Relaxed structures: LaVO4

In LaVO4, a fraction x of the La atoms was replaced by Y. Every composition used one cell of 12 atoms with 2 of these sites, and the atoms and the lattice relaxed.

LaVO4 (I41/amd), relaxed in r2SCAN-L (VASP):
{"group": "I4_1/amd", "origin": 2, "cell": {"a": 7.464, "c": 6.55}, "sites": [["La", "4b", 0, 0.25, 0.375], ["O", "16h", 0, 0.0721, 0.7077], ["V", "4a", 0, 0.25, 0.875]]}

LaYV2O8 (I-4m2), relaxed in r2SCAN-L (VASP):
{"group": "I-4m2", "cell": {"a": 7.302, "c": 6.422}, "sites": [["La", "2a", 0, 0, 0], ["O", "8i", 0, 0.1859, 0.3345], ["O", "8i", 0, 0.3233, 0.9264], ["V", "2b", 0, 0, 0.5], ["V", "2d", 0, 0.5, 0.75], ["Y", "2c", 0, 0.5, 0.25]]}

YVO4 (I41/amd), relaxed in r2SCAN-L (VASP):
{"group": "I4_1/amd", "origin": 2, "cell": {"a": 7.131, "c": 6.298}, "sites": [["O", "16h", 0, 0.0651, 0.7004], ["V", "4a", 0, 0.25, 0.875], ["Y", "4b", 0, 0.25, 0.375]]}
